Relaxed structures: ThCoSb

One point defect at a time was put into ThCoSb: Sb vacancy; Th vacancy. The perfect cell has 48 atoms. Its lattice was held, and the atoms relaxed.

ThCoSb (F-43m), relaxed in r2SCAN:
{"group": "F-43m", "cell": {"a": 6.5}, "sites": [["Co", "4c", 0.25, 0.25, 0.25], ["Sb", "4b", 0, 0, 0.5], ["Th", "4a", 0, 0, 0]]}

ThCoSb (F-43m), relaxed in PBEsol:
{"group": "F-43m", "cell": {"a": 6.439}, "sites": [["Co", "4c", 0.25, 0.25, 0.25], ["Sb", "4b", 0, 0, 0.5], ["Th", "4a", 0, 0, 0]]}

A neutral Sb vacancy in ThCoSb (F-43m), 48-atom cell, spin-polarized, relaxed in r2SCAN:
{"group": "I-43m", "cell": {"a": 13.001}, "sites": [["Co", "8c", 0.1417, 0.1417, 0.8583], ["Co", "24g", 0.1196, 0.1196, 0.3703], ["Sb", "6b", 0, 0, 0.5], ["Sb", "24g", 0.0014, 0.2503, 0.7497], ["Th", "8c", 0.2478, 0.2478, 0.2478], ["Th", "12d", 0, 0.25, 0.5], ["Th", "12e", 0, 0, 0.2409]]}

A neutral Sb vacancy in ThCoSb (F-43m), 48-atom cell, spin-polarized, relaxed in PBEsol:
{"group": "I-43m", "cell": {"a": 12.878}, "sites": [["Co", "8c", 0.1417, 0.1417, 0.8583], ["Co", "24g", 0.1196, 0.1196, 0.37], ["Sb", "6b", 0, 0, 0.5], ["Sb", "24g", 0.0021, 0.2507, 0.7493], ["Th", "8c", 0.247, 0.247, 0.247], ["Th", "12d", 0, 0.25, 0.5], ["Th", "12e", 0, 0, 0.2388]]}

A neutral Th vacancy in ThCoSb (F-43m), 48-atom cell, spin-polarized, relaxed in r2SCAN:
{"group": "I-43m", "cell": {"a": 13.001}, "sites": [["Co", "8c", 0.1175, 0.1175, 0.1175], ["Co", "24g", 0.1248, 0.3736, 0.3736], ["Sb", "8c", 0.2487, 0.2487, 0.7513], ["Sb", "12d", 0, 0.25, 0.5], ["Sb", "12e", 0, 0, 0.2442], ["Th", "6b", 0, 0, 0.5], ["Th", "24g", 0.0001, 0.2496, 0.2496]]}

A neutral Th vacancy in ThCoSb (F-43m), 48-atom cell, spin-polarized, relaxed in PBEsol:
{"group": "I-43m", "cell": {"a": 12.878}, "sites": [["Co", "8c", 0.1221, 0.1221, 0.1221], ["Co", "24g", 0.1248, 0.3739, 0.3739], ["Sb", "8c", 0.2498, 0.2498, 0.7502], ["Sb", "12d", 0, 0.25, 0.5], ["Sb", "12e", 0, 0, 0.2422], ["Th", "6b", 0, 0, 0.5], ["Th", "24g", 0.0002, 0.2493, 0.2493]]}
